Relaxed structures: Sr4Nb3O10

In Sr4Nb3O10, one Sr atom in 8 (9-fold site) was replaced by Y or Ba. All runs used one cell of 34 atoms, in which the atoms and the lattice relaxed.

Sr4Nb3O10 (I4/mmm), relaxed in HSE06:
{"group": "I4/mmm", "cell": {"a": 4.03, "c": 28.504}, "sites": [["Nb", "2a", 0, 0, 0], ["Nb", "4e", 0, 0, 0.1409], ["O", "4c", 0, 0.5, 0], ["O", "4e", 0, 0, 0.0716], ["O", "4e", 0, 0, 0.2118], ["O", "8g", 0, 0.5, 0.1407], ["Sr", "4e", 0, 0, 0.297], ["Sr", "4e", 0, 0, 0.4308]]}

Sr4Nb3O10 (I4/mmm), relaxed in HSE12s:
{"group": "I4/mmm", "cell": {"a": 4.015, "c": 28.401}, "sites": [["Nb", "2a", 0, 0, 0], ["Nb", "4e", 0, 0, 0.1409], ["O", "4c", 0, 0.5, 0], ["O", "4e", 0, 0, 0.0716], ["O", "4e", 0, 0, 0.2117], ["O", "8g", 0, 0.5, 0.1407], ["Sr", "4e", 0, 0, 0.297], ["Sr", "4e", 0, 0, 0.4307]]}

Y substituting for Sr (9-fold site) in Sr4Nb3O10 (I4/mmm), 1 in 8, relaxed in r2SCAN (doubtful: the cell, or its vacuum, may be too small for this result):
34
Lattice="-4.0421 4.0421 0 -4.042 -4.042 0 -2.021 -2.021 14.2002" pbc="T T T"
Nb -4.042 0 0.008
O -4.042 -4.042 2.016
Sr -6.063 -2.021 1.989
Sr -2.021 -2.021 1.991
O -4.042 0 2.045
Nb -4.042 -4.042 4.034
O -4.042 -2.019 4.032
O -6.061 0 4.032
Nb -4.042 0 4.036
O -2.023 0 4.032
O -4.042 2.019 4.032
Sr -6.063 -2.021 5.772
Sr -2.021 -2.021 5.77
O -4.042 -4.042 6.052
O -4.042 0 6.293
O -6.063 -2.021 8.122
O -2.021 -2.021 8.118
Sr -4.042 -4.042 8.4
Y -4.042 0 8.504
O -6.118 -4.042 10.096
O -8.084 -2.076 10.096
Nb -6.063 -2.021 10.148
O -4.042 -1.966 10.096
Nb -2.021 -2.021 10.142
O -6.008 0 10.096
O -6.063 -2.021 12.16
O -2.021 -2.021 12.151
Sr -4.042 -4.042 12.296
Sr -4.042 0 12.282
O -6.062 -4.043 14.192
O -8.085 -2.02 14.192
O -4.041 -2.022 14.192
Nb -2.021 -2.021 14.197
O -6.064 0.001 14.192

Y substituting for Sr (9-fold site) in Sr4Nb3O10 (I4/mmm), 1 in 8, relaxed in PBEsol (doubtful: the cell, or its vacuum, may be too small for this result):
34
Lattice="-4.0226 4.0226 0 -4.0224 -4.0224 0 -2.0112 -2.0112 14.1073" pbc="T T T"
Nb -4.022 0 0.009
O -4.022 -4.022 2.004
Sr -6.034 -2.011 1.976
Sr -2.011 -2.011 1.977
O -4.022 0 2.037
Nb -4.022 -4.022 4.011
O -4.023 -2.009 4.01
O -6.031 0 4.01
Nb -4.022 0 4.023
O -2.014 0 4.01
O -4.022 2.009 4.01
Sr -6.034 -2.011 5.732
Sr -2.011 -2.011 5.729
O -4.022 -4.022 6.021
O -4.022 0 6.245
O -6.034 -2.011 8.058
O -2.011 -2.011 8.053
Sr -4.022 -4.022 8.347
Y -4.022 0 8.455
O -6.088 -4.022 10.025
O -8.045 -2.065 10.025
O -4.023 -1.957 10.025
O -5.98 0 10.025
Nb -6.034 -2.011 10.075
Nb -2.011 -2.011 10.067
O -6.034 -2.011 12.081
O -2.011 -2.011 12.069
Sr -4.022 -4.022 12.222
Sr -4.022 0 12.208
O -6.033 -4.023 14.099
O -8.045 -2.01 14.099
O -4.022 -2.012 14.099
Nb -2.011 -2.011 14.102
O -6.035 0.001 14.099

Y substituting for Sr (9-fold site) in Sr4Nb3O10 (I4/mmm), 1 in 8, relaxed in HSE06 (doubtful: the cell, or its vacuum, may be too small for this result):
34
Lattice="-4.0352 4.0352 0 -4.0359 -4.0359 0 -2.0179 -2.0179 14.0999" pbc="T T T"
Nb -4.036 0 0.007
O -4.036 -4.036 2.018
Sr -6.054 -2.018 1.981
Sr -2.018 -2.018 1.983
O -4.036 0 2.049
Nb -4.036 -4.036 4.008
O -4.036 -2.014 4.011
O -6.049 -0.001 4.011
Nb -4.036 0 4.007
O -2.022 0 4.011
O -4.035 2.013 4.011
Sr -6.054 -2.018 5.719
Sr -2.018 -2.018 5.715
O -4.036 -4.036 6
O -4.036 0 6.238
O -6.054 -2.018 8.066
O -2.018 -2.018 8.062
Sr -4.036 -4.036 8.34
Y -4.036 0 8.457
O -6.111 -4.036 10.008
O -8.072 -2.076 10.008
O -4.035 -1.961 10.008
O -5.996 0 10.008
Nb -6.054 -2.018 10.073
Nb -2.018 -2.018 10.065
O -2.018 -2.018 12.047
O -6.054 -2.018 12.057
Sr -4.036 -4.036 12.241
Sr -4.036 0 12.222
O -6.053 -4.038 14.092
O -8.073 -2.018 14.092
O -4.034 -2.019 14.092
Nb -2.018 -2.018 14.096
O -6.054 0.002 14.092

Y substituting for Sr (9-fold site) in Sr4Nb3O10 (I4/mmm), 1 in 8, relaxed in HSE12s (doubtful: the cell, or its vacuum, may be too small for this result):
34
Lattice="-4.0195 4.0195 0 -4.0202 -4.0202 0 -2.0101 -2.0101 14.0512" pbc="T T T"
Nb -4.02 0 0.008
O -4.02 -4.02 2.011
Sr -6.03 -2.01 1.975
Sr -2.01 -2.01 1.977
O -4.02 0 2.043
Nb -4.02 -4.02 3.994
O -4.02 -2.006 3.997
O -6.025 -0.001 3.997
Nb -4.02 0 3.995
O -2.014 0 3.997
O -4.019 2.005 3.997
Sr -6.03 -2.01 5.699
Sr -2.01 -2.01 5.696
O -4.02 -4.02 5.977
O -4.02 0 6.207
O -6.03 -2.01 8.04
O -2.01 -2.01 8.036
Sr -4.02 -4.02 8.311
Y -4.02 0 8.426
O -6.089 -4.021 9.973
O -8.04 -2.069 9.973
Nb -6.03 -2.01 10.039
O -4.02 -1.952 9.973
Nb -2.01 -2.01 10.032
O -5.971 0 9.973
O -6.03 -2.01 12.016
O -2.01 -2.01 12.007
Sr -4.02 -4.02 12.198
Sr -4.02 0 12.178
O -6.03 -4.022 14.044
O -8.042 -2.01 14.044
O -4.018 -2.011 14.044
Nb -2.01 -2.01 14.048
O -6.03 0.002 14.044

Ba substituting for Sr (9-fold site) in Sr4Nb3O10 (I4/mmm), 1 in 8, relaxed in r2SCAN (doubtful: the cell, or its vacuum, may be too small for this result):
34
Lattice="-4.0441 4.0441 0 -4.0441 -4.0441 0 -2.0221 -2.0221 14.4525" pbc="T T T"
Nb -4.044 -4.044 0.004
O -4.045 -2.022 0.004
O -6.066 -0.001 0.004
O -2.022 0.001 0.004
O -4.043 2.022 0.004
O -4.044 -4.044 2.044
Sr -6.066 -2.022 1.98
Sr -2.022 -2.022 1.976
O -4.044 0 2.024
O -4.044 -2.023 4.031
O -6.068 0 4.031
Nb -4.044 0 4.024
O -2.021 0 4.031
O -4.044 2.023 4.031
Nb -4.044 -4.044 4.051
Sr -6.066 -2.022 5.858
Sr -2.022 -2.022 5.858
O -4.044 0 6.035
O -4.044 -4.044 6.113
O -6.066 -2.022 8.346
O -2.022 -2.022 8.348
Ba -4.044 0 8.54
Sr -4.044 -4.044 8.587
O -6.042 -4.044 10.45
O -8.088 -1.998 10.45
Nb -6.066 -2.022 10.419
O -4.044 -2.046 10.45
Nb -2.022 -2.022 10.423
O -6.09 0 10.45
Sr -4.044 -4.044 12.449
O -6.066 -2.022 12.422
O -2.022 -2.022 12.428
Sr -4.044 0 12.471
Nb -6.066 -2.022 14.446

Ba substituting for Sr (9-fold site) in Sr4Nb3O10 (I4/mmm), 1 in 8, relaxed in PBEsol (doubtful: the cell, or its vacuum, may be too small for this result):
34
Lattice="-4.0231 4.0231 0 -4.023 -4.023 0 -2.0115 -2.0115 14.3618" pbc="T T T"
Nb -4.023 -4.023 0.005
O -4.024 -2.012 0.004
O -6.035 -0.001 0.004
O -2.011 0.001 0.004
O -4.022 2.012 0.004
O -4.023 -4.023 2.032
Sr -6.035 -2.011 1.966
Sr -2.012 -2.012 1.962
O -4.023 0 2.011
Nb -4.023 -4.023 4.035
O -4.023 -2.013 4.013
O -6.036 0 4.013
Nb -4.023 0 4.007
O -2.01 0 4.013
O -4.023 2.013 4.013
Sr -6.035 -2.011 5.825
Sr -2.012 -2.012 5.825
O -4.023 0 6.013
O -4.023 -4.023 6.088
O -6.035 -2.011 8.281
O -2.012 -2.012 8.284
Sr -4.023 -4.023 8.531
Ba -4.023 0 8.492
Nb -6.035 -2.011 10.344
Nb -2.012 -2.012 10.348
O -6.011 -4.023 10.376
O -8.046 -1.988 10.376
O -4.023 -2.035 10.376
O -6.058 0 10.376
O -6.035 -2.011 12.341
O -2.012 -2.012 12.348
Sr -4.023 -4.023 12.369
Sr -4.023 0 12.395
Nb -6.035 -2.011 14.355

Ba substituting for Sr (9-fold site) in Sr4Nb3O10 (I4/mmm), 1 in 8, relaxed in HSE06 (doubtful: the cell, or its vacuum, may be too small for this result):
34
Lattice="-4.0372 4.0372 0 -4.0372 -4.0372 0 -2.0186 -2.0186 14.3609" pbc="T T T"
O -4.038 -2.019 0.004
O -6.056 -0.001 0.004
O -2.018 0.001 0.004
Nb 0 0 0.003
O -4.036 2.019 0.004
Sr -6.056 -2.019 1.971
Sr -2.019 -2.019 1.967
O -4.037 0 2.03
O -4.037 -4.037 2.05
Nb -4.037 -4.037 4.028
O -4.037 -2.02 4.015
O -6.057 0 4.015
Nb -4.037 0 4.003
O -2.017 0 4.015
O -4.037 2.02 4.015
Sr -6.056 -2.019 5.806
Sr -2.019 -2.019 5.806
O -4.037 0 5.991
O -4.037 -4.037 6.063
O -6.056 -2.019 8.304
O -2.019 -2.019 8.307
Sr -4.037 -4.037 8.545
Ba -4.037 0 8.498
O -6.033 -4.037 10.374
O -8.074 -1.996 10.374
Nb -6.056 -2.019 10.352
O -4.037 -2.042 10.374
Nb -2.019 -2.019 10.355
O -6.079 0 10.374
O -6.056 -2.019 12.325
O -2.019 -2.019 12.331
Sr -4.037 -4.037 12.365
Sr -4.037 0 12.387
Nb -6.056 -2.019 14.354

Ba substituting for Sr (9-fold site) in Sr4Nb3O10 (I4/mmm), 1 in 8, relaxed in HSE12s (doubtful: the cell, or its vacuum, may be too small for this result):
34
Lattice="-4.0212 4.0212 0 -4.0212 -4.0212 0 -2.0106 -2.0106 14.3114" pbc="T T T"
O -4.022 -2.011 0.003
O -6.032 -0.001 0.003
O -2.01 0.001 0.003
Nb 0 0 0.003
O -4.02 2.011 0.003
O -4.021 -4.021 2.042
Sr -6.032 -2.011 1.964
Sr -2.011 -2.011 1.96
O -4.021 0 2.022
Nb -4.021 -4.021 4.014
O -4.021 -2.012 4.001
O -6.033 0 4.001
Nb -4.021 0 3.988
O -2.009 0 4.001
O -4.021 2.012 4.001
Sr -6.032 -2.011 5.787
Sr -2.011 -2.011 5.787
O -4.021 -4.021 6.04
O -4.021 0 5.967
O -6.032 -2.011 8.279
O -2.011 -2.011 8.281
Sr -4.021 -4.021 8.516
Ba -4.021 0 8.466
O -6.009 -4.021 10.34
O -8.043 -1.987 10.34
Nb -6.032 -2.011 10.317
O -4.021 -2.034 10.34
Nb -2.011 -2.011 10.32
O -6.055 0 10.34
Sr -4.021 -4.021 12.321
O -6.032 -2.011 12.283
O -2.011 -2.011 12.289
Sr -4.021 0 12.344
Nb -6.032 -2.011 14.304
